Relaxed structures: InGa2Al3As4Sb2

In InGa2Al3As4Sb2, a fraction x of the Sb atoms was replaced by Bi. Every composition used one cell of 12 atoms with 2 of these sites, and the atoms and the lattice relaxed.

InGa2Al3As4Sb2 (Cm), relaxed in SOGGA (VASP):
{"group": "Cm", "cell": {"a": 15.414, "b": 4.15, "c": 9.9, "beta": 105.89}, "sites": [["Al", "2a", 0.2144, 0, 0.4503], ["Al", "2a", 0.2725, 0, 0.0509], ["Al", "2a", 0.4535, 0.5, 0.3739], ["As", "2a", 0.074, 0, 0.2534], ["As", "2a", 0.1808, 0.5, 0.9867], ["As", "2a", 0.2277, 0.5, 0.5918], ["As", "2a", 0.402, 0, 0.9477], ["Ga", "2a", 0.0575, 0.5, 0.1073], ["Ga", "2a", 0.1193, 0.5, 0.732], ["In", "2a", 0.3844, 0.5, 0.7818], ["Sb", "2a", 0.0201, 0, 0.649], ["Sb", "2a", 0.3458, 0, 0.3233]]}

InGa2Al3As4Sb2 (Cm), relaxed in r2SCAN0 (our DFT code):
{"group": "Cm", "cell": {"a": 15.425, "b": 4.141, "c": 9.907, "beta": 105.86}, "sites": [["Al", "2a", 0.2154, 0, 0.4493], ["Al", "2a", 0.2724, 0, 0.0499], ["Al", "2a", 0.4527, 0.5, 0.3755], ["As", "2a", 0.0734, 0, 0.2559], ["As", "2a", 0.1803, 0.5, 0.9858], ["As", "2a", 0.2288, 0.5, 0.5916], ["As", "2a", 0.402, 0, 0.9478], ["Ga", "2a", 0.0574, 0.5, 0.1086], ["Ga", "2a", 0.1195, 0.5, 0.7305], ["In", "2a", 0.3846, 0.5, 0.7825], ["Sb", "2a", 0.0198, 0, 0.6495], ["Sb", "2a", 0.3456, 0, 0.321]]}

InGa2Al3As4Sb2 (Cm), relaxed in HSE06 (our DFT code):
{"group": "Cm", "cell": {"a": 15.504, "b": 4.168, "c": 9.963, "beta": 105.82}, "sites": [["Al", "2a", 0.2153, 0, 0.4491], ["Al", "2a", 0.2726, 0, 0.0504], ["Al", "2a", 0.4525, 0.5, 0.3757], ["As", "2a", 0.0734, 0, 0.2563], ["As", "2a", 0.1807, 0.5, 0.9861], ["As", "2a", 0.2288, 0.5, 0.5909], ["As", "2a", 0.4018, 0, 0.9476], ["Ga", "2a", 0.0574, 0.5, 0.1088], ["Ga", "2a", 0.1195, 0.5, 0.7304], ["In", "2a", 0.3845, 0.5, 0.7823], ["Sb", "2a", 0.0198, 0, 0.6492], ["Sb", "2a", 0.3457, 0, 0.3212]]}

InGa2Al3As4BiSb (Cm), relaxed in PBEsol (our DFT code):
{"group": "Cm", "cell": {"a": 15.54, "b": 4.178, "c": 9.978, "beta": 105.91}, "sites": [["Al", "2a", 0.2122, 0, 0.453], ["Al", "2a", 0.2722, 0, 0.0467], ["Al", "2a", 0.457, 0.5, 0.3758], ["As", "2a", 0.0748, 0, 0.2531], ["As", "2a", 0.1808, 0.5, 0.9858], ["As", "2a", 0.2267, 0.5, 0.5935], ["As", "2a", 0.4024, 0, 0.9461], ["Bi", "2a", 0.3453, 0, 0.3238], ["Ga", "2a", 0.0579, 0.5, 0.1071], ["Ga", "2a", 0.1185, 0.5, 0.7329], ["In", "2a", 0.3841, 0.5, 0.7807], ["Sb", "2a", 0.0202, 0, 0.6495]]}

InGa2Al3As4BiSb (Cm), relaxed in SOGGA (VASP):
{"group": "Cm", "cell": {"a": 15.489, "b": 4.167, "c": 9.948, "beta": 105.91}, "sites": [["Al", "2a", 0.2117, 0, 0.4533], ["Al", "2a", 0.2724, 0, 0.0474], ["Al", "2a", 0.4572, 0.5, 0.3749], ["As", "2a", 0.075, 0, 0.2517], ["As", "2a", 0.181, 0.5, 0.9862], ["As", "2a", 0.2264, 0.5, 0.5938], ["As", "2a", 0.4025, 0, 0.9461], ["Bi", "2a", 0.3453, 0, 0.3248], ["Ga", "2a", 0.0579, 0.5, 0.1065], ["Ga", "2a", 0.1184, 0.5, 0.7336], ["In", "2a", 0.384, 0.5, 0.7804], ["Sb", "2a", 0.0202, 0, 0.6494]]}

InGa2Al3As4BiSb (Cm), relaxed in r2SCAN0 (our DFT code):
{"group": "Cm", "cell": {"a": 15.499, "b": 4.157, "c": 9.949, "beta": 105.88}, "sites": [["Al", "2a", 0.2133, 0, 0.4519], ["Al", "2a", 0.2721, 0, 0.0462], ["Al", "2a", 0.4559, 0.5, 0.3769], ["As", "2a", 0.0742, 0, 0.2548], ["As", "2a", 0.1803, 0.5, 0.9852], ["As", "2a", 0.2277, 0.5, 0.5933], ["As", "2a", 0.4023, 0, 0.9464], ["Bi", "2a", 0.3453, 0, 0.322], ["Ga", "2a", 0.0577, 0.5, 0.1079], ["Ga", "2a", 0.1188, 0.5, 0.7316], ["In", "2a", 0.3844, 0.5, 0.7814], ["Sb", "2a", 0.0201, 0, 0.6503]]}

InGa2Al3As4BiSb (Cm), relaxed in HSE06 (our DFT code):
{"group": "Cm", "cell": {"a": 15.582, "b": 4.186, "c": 10.008, "beta": 105.84}, "sites": [["Al", "2a", 0.2131, 0, 0.452], ["Al", "2a", 0.2721, 0, 0.0465], ["Al", "2a", 0.4559, 0.5, 0.377], ["As", "2a", 0.0743, 0, 0.2552], ["As", "2a", 0.1806, 0.5, 0.9853], ["As", "2a", 0.2276, 0.5, 0.5928], ["As", "2a", 0.4022, 0, 0.9462], ["Bi", "2a", 0.3454, 0, 0.3222], ["Ga", "2a", 0.0578, 0.5, 0.1082], ["Ga", "2a", 0.1187, 0.5, 0.7316], ["In", "2a", 0.3843, 0.5, 0.7812], ["Sb", "2a", 0.0201, 0, 0.6498]]}

InGa2Al3As4Bi2 (Cm), relaxed in PBEsol (our DFT code):
{"group": "Cm", "cell": {"a": 15.611, "b": 4.201, "c": 10.039, "beta": 105.94}, "sites": [["Al", "2a", 0.212, 0, 0.4534], ["Al", "2a", 0.2721, 0, 0.0485], ["Al", "2a", 0.4556, 0.5, 0.3685], ["As", "2a", 0.0755, 0, 0.2516], ["As", "2a", 0.1818, 0.5, 0.9873], ["As", "2a", 0.2271, 0.5, 0.593], ["As", "2a", 0.4017, 0, 0.9482], ["Bi", "2a", 0.0191, 0, 0.6478], ["Bi", "2a", 0.3448, 0, 0.3238], ["Ga", "2a", 0.0582, 0.5, 0.1061], ["Ga", "2a", 0.1217, 0.5, 0.7357], ["In", "2a", 0.3824, 0.5, 0.784]]}

InGa2Al3As4Bi2 (Cm), relaxed in r2SCAN0 (our DFT code):
{"group": "Cm", "cell": {"a": 15.564, "b": 4.179, "c": 10.004, "beta": 105.9}, "sites": [["Al", "2a", 0.2134, 0, 0.4523], ["Al", "2a", 0.2718, 0, 0.0476], ["Al", "2a", 0.4548, 0.5, 0.3709], ["As", "2a", 0.0748, 0, 0.2537], ["As", "2a", 0.181, 0.5, 0.9863], ["As", "2a", 0.2281, 0.5, 0.5929], ["As", "2a", 0.4018, 0, 0.9483], ["Bi", "2a", 0.0191, 0, 0.649], ["Bi", "2a", 0.3448, 0, 0.3215], ["Ga", "2a", 0.058, 0.5, 0.1072], ["Ga", "2a", 0.1216, 0.5, 0.7339], ["In", "2a", 0.3828, 0.5, 0.7844]]}

InGa2Al3As4Bi2 (Cm), relaxed in HSE06 (our DFT code):
{"group": "Cm", "cell": {"a": 15.642, "b": 4.209, "c": 10.06, "beta": 105.88}, "sites": [["Al", "2a", 0.2132, 0, 0.4523], ["Al", "2a", 0.2719, 0, 0.0481], ["Al", "2a", 0.4545, 0.5, 0.3706], ["As", "2a", 0.0748, 0, 0.2539], ["As", "2a", 0.1815, 0.5, 0.9867], ["As", "2a", 0.228, 0.5, 0.5923], ["As", "2a", 0.4015, 0, 0.948], ["Bi", "2a", 0.0193, 0, 0.6487], ["Bi", "2a", 0.345, 0, 0.3219], ["Ga", "2a", 0.058, 0.5, 0.1073], ["Ga", "2a", 0.1215, 0.5, 0.734], ["In", "2a", 0.3827, 0.5, 0.7842]]}
